Relaxed structures: Hf6NS

One point defect at a time was put into Hf6NS: N vacancy; S vacancy; Kr interstitial. The perfect cell has 32 atoms. Its lattice was held, and the atoms relaxed.

Hf6NS (P-31c), relaxed in r2SCAN:
{"group": "P-31c", "cell": {"a": 5.706, "c": 10.815}, "sites": [["Hf", "12i", 0.0085, 0.3275, 0.1136], ["N", "2b", 0, 0, 0], ["S", "2d", "1/3", "2/3", 0.75]]}

Hf6NS (P-31c), relaxed in PBEsol:
{"group": "P-31c", "cell": {"a": 5.653, "c": 10.748}, "sites": [["Hf", "12i", 0.0101, 0.3282, 0.1143], ["N", "2b", 0, 0, 0], ["S", "2d", "1/3", "2/3", 0.75]]}

A neutral N vacancy in Hf6NS (P-31c), 32-atom cell, relaxed in r2SCAN:
{"group": "P-3", "cell": {"a": 5.706, "c": 21.63}, "sites": [["Hf", "6g", 0.0087, 0.6812, 0.4431], ["Hf", "6g", 0.0087, 0.3271, 0.8067], ["Hf", "6g", 0.0088, 0.3278, 0.3069], ["Hf", "6g", 0.0123, 0.6782, 0.9442], ["N", "1b", 0, 0, 0.5], ["N", "2c", 0, 0, 0.25], ["S", "2d", "1/3", "2/3", 0.1244], ["S", "2d", "1/3", "2/3", 0.625]]}

A neutral N vacancy in Hf6NS (P-31c), 32-atom cell, relaxed in PBEsol:
{"group": "P-3", "cell": {"a": 5.653, "c": 21.496}, "sites": [["Hf", "6g", 0.0101, 0.6819, 0.4428], ["Hf", "6g", 0.0101, 0.3279, 0.8073], ["Hf", "6g", 0.0103, 0.3285, 0.307], ["Hf", "6g", 0.0145, 0.6799, 0.944], ["N", "1b", 0, 0, 0.5], ["N", "2c", 0, 0, 0.2498], ["S", "2d", "1/3", "2/3", 0.124], ["S", "2d", "1/3", "2/3", 0.6251]]}

A neutral S vacancy in Hf6NS (P-31c), 32-atom cell, relaxed in r2SCAN:
{"group": "P312", "cell": {"a": 5.706, "c": 21.63}, "sites": [["Hf", "6l", 0.007, 0.3263, 0.6848], ["Hf", "6l", 0.0074, 0.3252, 0.1769], ["Hf", "6l", 0.3257, 0.0007, 0.9401], ["Hf", "6l", 0.3267, 0.0072, 0.4303], ["N", "2g", 0, 0, 0.1184], ["N", "2g", 0, 0, 0.3728], ["S", "1d", "1/3", "2/3", 0.5], ["S", "2i", "2/3", "1/3", 0.2458]]}

A neutral S vacancy in Hf6NS (P-31c), 32-atom cell, relaxed in PBEsol:
{"group": "P312", "cell": {"a": 5.653, "c": 21.496}, "sites": [["Hf", "6l", 0.0085, 0.3272, 0.6852], ["Hf", "6l", 0.0086, 0.3255, 0.1769], ["Hf", "6l", 0.3269, 0.0008, 0.9403], ["Hf", "6l", 0.3274, 0.0086, 0.4306], ["N", "2g", 0, 0, 0.1179], ["N", "2g", 0, 0, 0.3727], ["S", "1d", "1/3", "2/3", 0.5], ["S", "2i", "2/3", "1/3", 0.2457]]}

A neutral Kr interstitial in Hf6NS (P-31c), 32-atom cell, relaxed in r2SCAN:
{"group": "P312", "cell": {"a": 5.706, "c": 21.63}, "sites": [["Hf", "6l", 0.0107, 0.3285, 0.4342], ["Hf", "6l", 0.3267, 0.0187, 0.92], ["Hf", "6l", 0.3292, 0.0126, 0.6777], ["Hf", "6l", 0.3293, 0.0065, 0.1903], ["Kr", "1c", "1/3", "2/3", 0], ["N", "2g", 0, 0, 0.1346], ["N", "2g", 0, 0, 0.3783], ["S", "1e", "2/3", "1/3", 0], ["S", "1f", "2/3", "1/3", 0.5], ["S", "2h", "1/3", "2/3", 0.2574]]}

A neutral Kr interstitial in Hf6NS (P-31c), 32-atom cell, relaxed in PBEsol:
{"group": "P312", "cell": {"a": 5.653, "c": 21.496}, "sites": [["Hf", "6l", 0.0124, 0.3296, 0.4344], ["Hf", "6l", 0.3265, 0.0182, 0.9208], ["Hf", "6l", 0.3298, 0.008, 0.1904], ["Hf", "6l", 0.3302, 0.0143, 0.678], ["Kr", "1c", "1/3", "2/3", 0], ["N", "2g", 0, 0, 0.1345], ["N", "2g", 0, 0, 0.3783], ["S", "1e", "2/3", "1/3", 0], ["S", "1f", "2/3", "1/3", 0.5], ["S", "2h", "1/3", "2/3", 0.2574]]}
